Relaxed structures: AgCu2Sn4

In AgCu2Sn4, every Ag atom was replaced by Pd, In or Bi. Each began in the structure of AgCu2Sn4, and the atoms and the lattice relaxed within its symmetry.

PdCu2Sn4 (R-3m), relaxed in r2SCAN+SOC:
{"group": "R-3m", "cell": {"a": 4.275, "c": 27.02}, "sites": [["Cu", "6c", 0, 0, 0.0972], ["Pd", "3a", 0, 0, 0], ["Sn", "6c", 0, 0, 0.2005], ["Sn", "6c", 0, 0, 0.3799]]}

InCu2Sn4 (R-3m), relaxed in r2SCAN+SOC:
{"group": "R-3m", "cell": {"a": 4.473, "c": 27.8}, "sites": [["Cu", "6c", 0, 0, 0.0999], ["In", "3a", 0, 0, 0], ["Sn", "6c", 0, 0, 0.2015], ["Sn", "6c", 0, 0, 0.3957]]}

BiCu2Sn4 (R-3m), relaxed in PBEsol:
{"group": "R-3m", "cell": {"a": 4.381, "c": 29.726}, "sites": [["Bi", "3a", 0, 0, 0], ["Cu", "6c", 0, 0, 0.1042], ["Sn", "6c", 0, 0, 0.1988], ["Sn", "6c", 0, 0, 0.3989]]}

BiCu2Sn4 (R-3m), relaxed in r2SCAN+SOC:
{"group": "R-3m", "cell": {"a": 4.408, "c": 30.156}, "sites": [["Bi", "3a", 0, 0, 0], ["Cu", "6c", 0, 0, 0.1059], ["Sn", "6c", 0, 0, 0.1992], ["Sn", "6c", 0, 0, 0.4003]]}

BiCu2Sn4 (R-3m), relaxed in HSE06:
{"group": "R-3m", "cell": {"a": 4.441, "c": 29.759}, "sites": [["Bi", "3a", 0, 0, 0], ["Cu", "6c", 0, 0, 0.1041], ["Sn", "6c", 0, 0, 0.1992], ["Sn", "6c", 0, 0, 0.3983]]}

InCu2Sn4 (R-3m), held on the lattice of AgCu2Sn4, relaxed in r2SCAN:
{"group": "R-3m", "cell": {"a": 4.369, "c": 27.129}, "sites": [["Cu", "6c", 0, 0, 0.0995], ["In", "3a", 0, 0, 0], ["Sn", "6c", 0, 0, 0.2012], ["Sn", "6c", 0, 0, 0.3941]]}

InCu2Sn4 (R-3m), held on the lattice of AgCu2Sn4, relaxed in PBEsol:
{"group": "R-3m", "cell": {"a": 4.342, "c": 26.862}, "sites": [["Cu", "6c", 0, 0, 0.0995], ["In", "3a", 0, 0, 0], ["Sn", "6c", 0, 0, 0.2012], ["Sn", "6c", 0, 0, 0.3934]]}

InCu2Sn4 (R-3m), held on the lattice of AgCu2Sn4, relaxed in r2SCAN+SOC:
{"group": "R-3m", "cell": {"a": 4.368, "c": 27.104}, "sites": [["Cu", "6c", 0, 0, 0.0995], ["In", "3a", 0, 0, 0], ["Sn", "6c", 0, 0, 0.2012], ["Sn", "6c", 0, 0, 0.3941]]}
